Relaxed structures: SnSb2Te4

In a sheet of SnSb2Te4, every Sn atom was replaced by Ge or Pb. Each began in the structure of SnSb2Te4, and the atoms and the in-plane lattice relaxed within its symmetry.

A sheet of GeSb2Te4, relaxed in PBE (VASP):
7
Lattice="4.2923 0 0 -2.1461 3.7172 0 0 0 23.9371" pbc="T T F"
Te 0 0 6.529
Sb 2.146 1.239 8.232
Te 0 2.478 10.264
Ge 0 0 11.969
Te 2.146 1.239 13.673
Sb 0 2.478 15.705
Te 0 0 17.408

A sheet of PbSb2Te4, relaxed in PBE (VASP):
7
Lattice="4.3978 0 0 -2.1989 3.8086 0 0 0 24.2313" pbc="T T F"
Te 0 0 6.489
Sb 2.199 1.27 8.131
Te 0 2.539 10.098
Pb 0 0 12.116
Te 2.199 1.27 14.133
Sb 0 2.539 16.1
Te 0 0 17.742

A sheet of GeSb2Te4, held on the lattice of SnSb2Te4, relaxed in PBE (VASP):
7
Lattice="4.3688 0 0 -2.1844 3.7835 0 0 0 24.1057" pbc="T T F"
Te 0 0 6.7
Sb 2.184 1.261 8.37
Te 0 2.522 10.371
Ge 0 0 12.053
Te 2.184 1.261 13.734
Sb 0 2.522 15.735
Te 0 0 17.406
